Relaxed structures: MoAlB

In MoAlB, one Al atom in 10 was replaced by Zn, Ga or Sn. All runs used one cell of 30 atoms, in which the atoms and the lattice relaxed.

Ga substituting for Al in MoAlB (C2/c), 1 in 10, relaxed in PBEsol (VASP):
30
Lattice="-3.1903 0 -6.1895 6.3782 0 -3.0935 1.5952 -6.9763 3.0947" pbc="T T T"
Mo -0.002 -1.244 -6.961
Mo 3.19 -1.246 -6.964
Mo 4.783 -5.727 -5.412
Al -1.581 -2.77 -5.419
Al 1.596 -2.771 -5.398
Al 4.781 -2.771 -5.431
B -1.596 -0.469 -5.417
B 1.596 -0.472 -5.414
B 4.781 -0.472 -5.415
B -0.001 -6.513 -3.868
B 3.187 -6.508 -3.868
Al -0.001 -4.217 -3.868
Al 3.197 -4.201 -3.859
Mo -0.001 -1.238 -3.868
Mo 3.187 -1.246 -3.866
Mo 1.599 -5.731 -2.321
Mo 4.784 -5.748 -2.32
Al 1.579 -2.77 -2.318
Ga 4.784 -2.783 -2.32
B 1.595 -0.469 -2.319
B 4.784 -0.448 -2.32
B -0.002 -6.509 -0.775
B 3.191 -6.509 -0.771
B 6.38 -6.508 -0.772
Al -0.008 -4.202 -0.768
Al 3.197 -4.202 -0.779
Al 6.371 -4.201 -0.781
Mo 0 -1.244 -0.776
Mo 1.59 -5.731 0.774
Mo 4.785 -5.727 0.771

Sn substituting for Al in MoAlB (C2/c), 1 in 10, relaxed in PBEsol (VASP):
30
Lattice="-3.2058 0 -6.2327 6.4077 0 -3.1144 1.6029 -7.0212 3.1164" pbc="T T T"
Mo -0.014 -1.238 -6.998
Mo 3.213 -1.236 -6.995
Al 3.256 -4.269 -6.945
Al 4.824 -2.77 -5.467
B -1.597 -0.466 -5.453
B 1.605 -0.462 -5.451
B 4.801 -0.462 -5.454
Mo 4.817 -5.768 -5.444
Al -1.597 -2.768 -5.434
Al 1.582 -2.77 -5.438
Al 3.149 -4.269 -3.96
B -0.001 -6.557 -3.895
B 3.204 -6.551 -3.887
Al -0.001 -4.251 -3.895
Mo -0.001 -1.236 -3.895
Mo 3.192 -1.236 -3.91
Al 1.595 -2.768 -2.356
Mo 1.61 -5.775 -2.346
Mo 4.806 -5.766 -2.336
Sn 4.806 -2.863 -2.336
B 1.595 -0.466 -2.337
B 4.806 -0.39 -2.336
B 0.002 -6.556 -0.778
B 3.202 -6.556 -0.779
B 6.407 -6.551 -0.784
Al 0.069 -4.269 -0.836
Mo 0.012 -1.238 -0.792
Al 3.135 -4.269 -0.721
Mo 1.594 -5.775 0.789
Mo 4.794 -5.768 0.772

Sn substituting for Al in MoAlB (C2/c), 1 in 10, relaxed in r2SCAN (VASP):
30
Lattice="-3.2233 0 -6.2425 6.4449 0 -3.1204 1.6117 -7.0225 3.1213" pbc="T T T"
Al 3.279 -4.265 -6.951
Mo -0.014 -1.245 -7.01
Mo 3.234 -1.243 -7.006
Mo 4.846 -5.762 -5.453
Al 4.855 -2.775 -5.475
B -1.603 -0.47 -5.462
B 1.615 -0.465 -5.46
B 4.829 -0.465 -5.463
Al -1.608 -2.775 -5.44
Al 1.59 -2.775 -5.448
Al 3.165 -4.265 -3.972
B 0 -6.556 -3.901
B 3.223 -6.549 -3.893
Al 0 -4.245 -3.901
Mo 0 -1.244 -3.901
Mo 3.21 -1.243 -3.917
Mo 1.62 -5.769 -2.351
Al 1.607 -2.775 -2.362
Mo 4.834 -5.761 -2.34
Sn 4.834 -2.869 -2.34
B 1.602 -0.47 -2.341
B 4.834 -0.387 -2.34
B 0.002 -6.554 -0.779
B 3.22 -6.554 -0.782
B 6.444 -6.549 -0.788
Al 0.075 -4.266 -0.842
Mo 0.014 -1.245 -0.793
Al 3.148 -4.266 -0.718
Mo 1.602 -5.769 0.791
Mo 4.822 -5.762 0.772
